Relaxed structures: Y3Pt2Si3

In Y3Pt2Si3, one Si atom in 18 (9-fold site) was replaced by Al or As. All runs used one cell of 48 atoms, in which the atoms and the lattice relaxed.

Y3Pt2Si3 (Cmcm), relaxed in HISS:
{"group": "Cmcm", "cell": {"a": 4.261, "b": 10.274, "c": 14.144}, "sites": [["Pt", "8f", 0, 0.3079, 0.6011], ["Si", "4c", 0, 0.1717, 0.75], ["Si", "8f", 0, 0.1132, 0.0349], ["Y", "4c", 0, 0.1261, 0.25], ["Y", "8f", 0, 0.4049, 0.1097]]}

Y3Pt2Si3 (Cmcm), relaxed in HSE06:
{"group": "Cmcm", "cell": {"a": 4.266, "b": 10.301, "c": 14.159}, "sites": [["Pt", "8f", 0, 0.307, 0.6011], ["Si", "4c", 0, 0.1706, 0.75], ["Si", "8f", 0, 0.1136, 0.0348], ["Y", "4c", 0, 0.1267, 0.25], ["Y", "8f", 0, 0.406, 0.1101]]}

Al substituting for Si (9-fold site) in Y3Pt2Si3 (Cmcm), 1 in 18, relaxed in r2SCAN:
{"group": "Amm2", "cell": {"a": 14.245, "b": 12.799, "c": 10.36}, "sites": [["Al", "2a", 0, 0, 0.1607], ["Pt", "4c", 0.1507, 0, 0.0241], ["Pt", "4c", 0.3522, 0, 0.6417], ["Pt", "8f", 0.1487, 0.1667, 0.5249], ["Pt", "8f", 0.3524, 0.1662, 0.1417], ["Si", "2b", 0.5, 0, 0.5052], ["Si", "4c", 0.215, 0, 0.4459], ["Si", "4c", 0.2851, 0, 0.2205], ["Si", "4d", 0, 0.1674, 0.6616], ["Si", "4e", 0.5, 0.1669, 0.0045], ["Si", "8f", 0.2153, 0.1664, 0.9457], ["Si", "8f", 0.2867, 0.1667, 0.7219], ["Y", "2a", 0, 0, 0.4623], ["Y", "2b", 0.5, 0, 0.2077], ["Y", "4c", 0.1405, 0, 0.7387], ["Y", "4c", 0.3613, 0, 0.9274], ["Y", "4d", 0, 0.1686, 0.9573], ["Y", "4e", 0.5, 0.1672, 0.7079], ["Y", "8f", 0.1417, 0.1686, 0.2387], ["Y", "8f", 0.36, 0.1665, 0.4284]]}

Al substituting for Si (9-fold site) in Y3Pt2Si3 (Cmcm), 1 in 18, relaxed in PBEsol:
{"group": "Amm2", "cell": {"a": 14.035, "b": 12.714, "c": 10.285}, "sites": [["Al", "2a", 0, 0, 0.1673], ["Pt", "4c", 0.1526, 0, 0.031], ["Pt", "4c", 0.3508, 0, 0.6349], ["Pt", "8f", 0.1502, 0.1665, 0.5318], ["Pt", "8f", 0.3509, 0.1662, 0.1348], ["Si", "2b", 0.5, 0, 0.4989], ["Si", "4c", 0.2156, 0, 0.4482], ["Si", "4c", 0.2847, 0, 0.2188], ["Si", "4d", 0, 0.1675, 0.668], ["Si", "4e", 0.5, 0.1669, 0.9982], ["Si", "8f", 0.2157, 0.1666, 0.9478], ["Si", "8f", 0.286, 0.1666, 0.7192], ["Y", "2a", 0, 0, 0.4683], ["Y", "2b", 0.5, 0, 0.2022], ["Y", "4c", 0.1388, 0, 0.7452], ["Y", "4c", 0.3628, 0, 0.921], ["Y", "4d", 0, 0.1686, 0.9627], ["Y", "4e", 0.5, 0.1672, 0.7024], ["Y", "8f", 0.1405, 0.1689, 0.2452], ["Y", "8f", 0.3616, 0.1665, 0.4218]]}

Al substituting for Si (9-fold site) in Y3Pt2Si3 (Cmcm), 1 in 18, relaxed in HSE06:
{"group": "Amm2", "cell": {"a": 14.19, "b": 12.797, "c": 10.331}, "sites": [["Al", "2a", 0, 0, 0.1618], ["Pt", "4c", 0.1514, 0, 0.0256], ["Pt", "4c", 0.3514, 0, 0.64], ["Pt", "8f", 0.1496, 0.1668, 0.5268], ["Pt", "8f", 0.3515, 0.1661, 0.1399], ["Si", "2b", 0.5, 0, 0.5042], ["Si", "4c", 0.2155, 0, 0.447], ["Si", "4c", 0.2847, 0, 0.2196], ["Si", "4d", 0, 0.1674, 0.6626], ["Si", "4e", 0.5, 0.1669, 0.0034], ["Si", "8f", 0.2159, 0.1663, 0.947], ["Si", "8f", 0.2862, 0.1667, 0.7207], ["Y", "2a", 0, 0, 0.4638], ["Y", "2b", 0.5, 0, 0.2062], ["Y", "4c", 0.1404, 0, 0.7399], ["Y", "4c", 0.3615, 0, 0.926], ["Y", "4d", 0, 0.1687, 0.9586], ["Y", "4e", 0.5, 0.1673, 0.7064], ["Y", "8f", 0.1417, 0.1686, 0.2401], ["Y", "8f", 0.3602, 0.1665, 0.4272]]}

As substituting for Si (9-fold site) in Y3Pt2Si3 (Cmcm), 1 in 18, relaxed in r2SCAN:
{"group": "Amm2", "cell": {"a": 14.229, "b": 12.813, "c": 10.331}, "sites": [["As", "2a", 0, 0, 0.1686], ["Pt", "4c", 0.1529, 0, 0.0211], ["Pt", "4c", 0.3524, 0, 0.6438], ["Pt", "8f", 0.1475, 0.1664, 0.5227], ["Pt", "8f", 0.3527, 0.1673, 0.1446], ["Si", "2b", 0.5, 0, 0.5061], ["Si", "4c", 0.2142, 0, 0.4443], ["Si", "4c", 0.2857, 0, 0.2205], ["Si", "4d", 0, 0.1676, 0.6616], ["Si", "4e", 0.5, 0.1666, 0.0065], ["Si", "8f", 0.2141, 0.168, 0.9441], ["Si", "8f", 0.285, 0.1663, 0.7202], ["Y", "2a", 0, 0, 0.4606], ["Y", "2b", 0.5, 0, 0.2093], ["Y", "4c", 0.1404, 0, 0.7361], ["Y", "4c", 0.3592, 0, 0.9303], ["Y", "4d", 0, 0.1658, 0.9572], ["Y", "4e", 0.5, 0.1663, 0.7093], ["Y", "8f", 0.1416, 0.1671, 0.237], ["Y", "8f", 0.3599, 0.1666, 0.4299]]}

As substituting for Si (9-fold site) in Y3Pt2Si3 (Cmcm), 1 in 18, relaxed in PBEsol:
{"group": "Amm2", "cell": {"a": 14.02, "b": 12.717, "c": 10.253}, "sites": [["As", "2a", 0, 0, 0.1756], ["Pt", "4c", 0.154, 0, 0.029], ["Pt", "4c", 0.3507, 0, 0.6358], ["Pt", "8f", 0.1491, 0.1665, 0.5308], ["Pt", "8f", 0.3509, 0.1673, 0.1361], ["Si", "2b", 0.5, 0, 0.4989], ["Si", "4c", 0.2147, 0, 0.4473], ["Si", "4c", 0.2857, 0, 0.2188], ["Si", "4d", 0, 0.1674, 0.6688], ["Si", "4e", 0.5, 0.1665, 0.999], ["Si", "8f", 0.2149, 0.1679, 0.9471], ["Si", "8f", 0.2845, 0.1664, 0.7176], ["Y", "2a", 0, 0, 0.4663], ["Y", "2b", 0.5, 0, 0.2031], ["Y", "4c", 0.1386, 0, 0.7434], ["Y", "4c", 0.361, 0, 0.9228], ["Y", "4d", 0, 0.1656, 0.9635], ["Y", "4e", 0.5, 0.1664, 0.7029], ["Y", "8f", 0.1396, 0.1667, 0.2443], ["Y", "8f", 0.3617, 0.1666, 0.4224]]}

As substituting for Si (9-fold site) in Y3Pt2Si3 (Cmcm), 1 in 18, relaxed in HISS:
{"group": "Amm2", "cell": {"a": 14.16, "b": 12.797, "c": 10.266}, "sites": [["As", "2a", 0, 0, 0.1676], ["Pt", "4c", 0.1526, 0, 0.0231], ["Pt", "4c", 0.3513, 0, 0.6424], ["Pt", "8f", 0.1483, 0.1663, 0.524], ["Pt", "8f", 0.3516, 0.1673, 0.1428], ["Si", "2b", 0.5, 0, 0.5058], ["Si", "4c", 0.2147, 0, 0.4454], ["Si", "4c", 0.2856, 0, 0.2204], ["Si", "4d", 0, 0.1676, 0.6618], ["Si", "4e", 0.5, 0.1666, 0.0061], ["Si", "8f", 0.2147, 0.1678, 0.9453], ["Si", "8f", 0.2846, 0.1663, 0.7195], ["Y", "2a", 0, 0, 0.4615], ["Y", "2b", 0.5, 0, 0.2081], ["Y", "4c", 0.1406, 0, 0.7367], ["Y", "4c", 0.359, 0, 0.9299], ["Y", "4d", 0, 0.1664, 0.958], ["Y", "4e", 0.5, 0.1663, 0.7082], ["Y", "8f", 0.1421, 0.1672, 0.2373], ["Y", "8f", 0.3598, 0.1666, 0.4294]]}

As substituting for Si (9-fold site) in Y3Pt2Si3 (Cmcm), 1 in 18, relaxed in HSE06:
{"group": "Amm2", "cell": {"a": 14.171, "b": 12.812, "c": 10.296}, "sites": [["As", "2a", 0, 0, 0.1686], ["Pt", "4c", 0.1528, 0, 0.0237], ["Pt", "4c", 0.3514, 0, 0.6416], ["Pt", "8f", 0.1483, 0.1664, 0.5248], ["Pt", "8f", 0.3517, 0.1673, 0.1422], ["Si", "2b", 0.5, 0, 0.5049], ["Si", "4c", 0.2148, 0, 0.4458], ["Si", "4c", 0.2854, 0, 0.2198], ["Si", "4d", 0, 0.1675, 0.6627], ["Si", "4e", 0.5, 0.1665, 0.0052], ["Si", "8f", 0.2147, 0.1678, 0.9457], ["Si", "8f", 0.2845, 0.1663, 0.7189], ["Y", "2a", 0, 0, 0.4621], ["Y", "2b", 0.5, 0, 0.2076], ["Y", "4c", 0.1402, 0, 0.7378], ["Y", "4c", 0.3594, 0, 0.9288], ["Y", "4d", 0, 0.1663, 0.9586], ["Y", "4e", 0.5, 0.1663, 0.7077], ["Y", "8f", 0.1416, 0.1672, 0.2385], ["Y", "8f", 0.3602, 0.1666, 0.4283]]}
